Relaxed structures: Pd2Au5Zn

One point defect at a time was put into Pd2Au5Zn: Zn vacancy; Pd vacancy; Au-on-Pd antisite. The perfect cell has 32 atoms. Its lattice was held, and the atoms relaxed.

A neutral Zn vacancy in Pd2Au5Zn (Pbam), 32-atom cell, relaxed in r2SCAN:
{"group": "C2/m", "cell": {"a": 11.495, "b": 7.947, "c": 11.472, "beta": 90.0}, "sites": [["Au", "2a", 0, 0, 0], ["Au", "2b", 0, 0.5, 0], ["Au", "4i", 0.0032, 0, 0.7395], ["Au", "4i", 0.0065, 0.5, 0.7468], ["Au", "4i", 0.2442, 0, 0.2472], ["Au", "4i", 0.2444, 0, 0.4977], ["Au", "4i", 0.2485, 0.5, 0.2464], ["Au", "8j", 0.1209, 0.2498, 0.1256], ["Au", "8j", 0.1257, 0.2499, 0.6215], ["Pd", "8j", 0.12, 0.2575, 0.3795], ["Pd", "8j", 0.1333, 0.2499, 0.882], ["Zn", "2d", 0, 0.5, 0.5], ["Zn", "4i", 0.2499, 0.5, 0]]}

A neutral Zn vacancy in Pd2Au5Zn (Pbam), 32-atom cell, relaxed in PBEsol:
{"group": "C2/m", "cell": {"a": 11.385, "b": 7.886, "c": 11.366, "beta": 90.0}, "sites": [["Au", "2a", 0, 0, 0], ["Au", "2b", 0, 0.5, 0], ["Au", "4i", 0.0033, 0, 0.741], ["Au", "4i", 0.0059, 0.5, 0.7472], ["Au", "4i", 0.2446, 0, 0.2479], ["Au", "4i", 0.245, 0, 0.498], ["Au", "4i", 0.248, 0.5, 0.2474], ["Au", "8j", 0.1215, 0.2497, 0.1254], ["Au", "8j", 0.1256, 0.2497, 0.6217], ["Pd", "8j", 0.1203, 0.2559, 0.379], ["Pd", "8j", 0.1322, 0.2496, 0.8806], ["Zn", "2d", 0, 0.5, 0.5], ["Zn", "4i", 0.2498, 0.5, 0.9999]]}

A neutral Pd vacancy in Pd2Au5Zn (Pbam), 32-atom cell, relaxed in r2SCAN:
31
Lattice="-5.7477 0 -3.9735 5.7477 0 -3.9735 0 -11.4724 0" pbc="T T T"
Au 0.011 -11.456 -5.958
Au 2.843 -8.636 -5.967
Au -0.001 -8.501 -6.005
Au 2.833 -5.773 -5.982
Au 0.054 -2.92 -5.971
Zn -2.866 0.001 -5.96
Zn -0.032 -5.727 -5.944
Au -2.835 -2.841 -5.948
Pd -1.529 -10.113 -3.973
Pd 4.25 -10.093 -3.973
Au -4.337 -10.023 -3.973
Au 1.401 -10.017 -3.973
Au -1.479 -7.185 -3.973
Pd 1.352 -7.097 -3.973
Au 4.326 -7.135 -3.973
Au -4.327 -4.437 -3.973
Pd -1.389 -4.391 -3.973
Pd 4.386 -4.377 -3.973
Au 1.462 -4.312 -3.973
Pd -4.218 -1.359 -3.973
Au -1.389 -1.437 -3.973
Au 4.343 -1.423 -3.973
Pd 1.533 -1.35 -3.973
Au 0.011 -11.456 -1.989
Au 2.843 -8.636 -1.98
Au 2.833 -5.773 -1.965
Zn -0.032 -5.727 -2.003
Au 0.054 -2.92 -1.976
Au -2.835 -2.841 -1.999
Zn -2.866 0.001 -1.987
Au -0.001 -8.501 -1.942

A neutral Pd vacancy in Pd2Au5Zn (Pbam), 32-atom cell, relaxed in PBEsol:
31
Lattice="-5.6927 0 -3.9431 5.6927 0 -3.9431 0 -11.3658 0" pbc="T T T"
Au -0.008 -8.437 -5.955
Zn -2.839 -11.364 -5.914
Au 0.01 -11.351 -5.914
Au 2.811 -8.548 -5.922
Zn -0.024 -5.678 -5.905
Au 2.81 -5.716 -5.936
Au 0.054 -2.885 -5.924
Au -2.804 -2.822 -5.904
Pd -1.505 -10.006 -3.943
Pd 4.214 -9.99 -3.943
Au -4.293 -9.931 -3.943
Au 1.389 -9.926 -3.943
Au -1.464 -7.118 -3.943
Au 4.281 -7.072 -3.943
Pd 1.347 -7.042 -3.943
Au -4.279 -4.375 -3.943
Pd -1.376 -4.341 -3.943
Au 1.448 -4.273 -3.943
Pd 4.339 -4.327 -3.943
Pd -4.187 -1.359 -3.943
Au -1.38 -1.422 -3.943
Au 4.299 -1.411 -3.943
Pd 1.509 -1.35 -3.943
Zn -2.839 -11.364 -1.973
Au 0.01 -11.351 -1.972
Au 2.811 -8.548 -1.965
Zn -0.024 -5.678 -1.981
Au 2.81 -5.716 -1.951
Au 0.054 -2.885 -1.963
Au -2.804 -2.822 -1.982
Au -0.008 -8.437 -1.932

A neutral Au-on-Pd antisite in Pd2Au5Zn (Pbam), 32-atom cell, relaxed in r2SCAN:
32
Lattice="-5.7477 0 -3.9735 5.7477 0 -3.9735 0 -11.4724 0" pbc="T T T"
Au 0.045 -2.905 -5.96
Au -2.826 -2.818 -5.965
Zn -2.868 -0.008 -5.962
Au 0.001 -0.008 -5.958
Au 2.837 -8.668 -5.949
Au -0.047 -8.575 -5.948
Zn -0.035 -5.697 -5.908
Au 2.881 -5.724 -5.947
Au -4.335 -10.073 -3.973
Pd -1.518 -10.113 -3.973
Au 1.408 -10.057 -3.973
Pd 4.233 -10.117 -3.973
Au -1.453 -7.161 -3.973
Au 4.272 -7.169 -3.973
Au -4.39 -7.103 -3.973
Pd 1.355 -7.096 -3.973
Pd -1.366 -4.36 -3.973
Pd 4.402 -4.378 -3.973
Au -4.281 -4.294 -3.973
Au 1.464 -4.3 -3.973
Pd -4.224 -1.37 -3.973
Au -1.408 -1.425 -3.973
Pd 1.525 -1.364 -3.973
Au 4.343 -1.428 -3.973
Au 2.837 -8.668 -1.998
Au -0.047 -8.575 -1.998
Zn -0.035 -5.697 -2.039
Au 2.881 -5.724 -2
Au 0.045 -2.905 -1.987
Au -2.826 -2.818 -1.982
Zn -2.868 -0.008 -1.985
Au 0.001 -0.008 -1.988

A neutral Au-on-Pd antisite in Pd2Au5Zn (Pbam), 32-atom cell, relaxed in PBEsol:
32
Lattice="-5.6927 0 -3.9431 5.6927 0 -3.9431 0 -11.3658 0" pbc="T T T"
Au 2.809 -8.58 -5.903
Au -0.047 -8.5 -5.903
Au 2.852 -5.671 -5.902
Zn -0.029 -5.649 -5.87
Au 0.045 -2.872 -5.914
Au -2.799 -2.799 -5.919
Zn -2.842 -0.007 -5.917
Au 0.001 -0.007 -5.913
Au -4.294 -9.977 -3.943
Pd -1.497 -10.009 -3.943
Au 1.396 -9.963 -3.943
Pd 4.202 -10.012 -3.943
Au -1.44 -7.095 -3.943
Au 4.233 -7.101 -3.943
Au -4.34 -7.046 -3.943
Pd 1.351 -7.041 -3.943
Au -4.242 -4.254 -3.943
Pd -1.36 -4.311 -3.943
Au 1.449 -4.26 -3.943
Pd 4.35 -4.325 -3.943
Pd -4.193 -1.366 -3.943
Au -1.396 -1.413 -3.943
Pd 1.501 -1.361 -3.943
Au 4.301 -1.415 -3.943
Au 2.809 -8.58 -1.983
Au -0.047 -8.5 -1.983
Au 2.852 -5.671 -1.984
Zn -0.029 -5.649 -2.017
Au 0.045 -2.872 -1.972
Au -2.799 -2.799 -1.967
Zn -2.842 -0.007 -1.969
Au 0.001 -0.007 -1.974
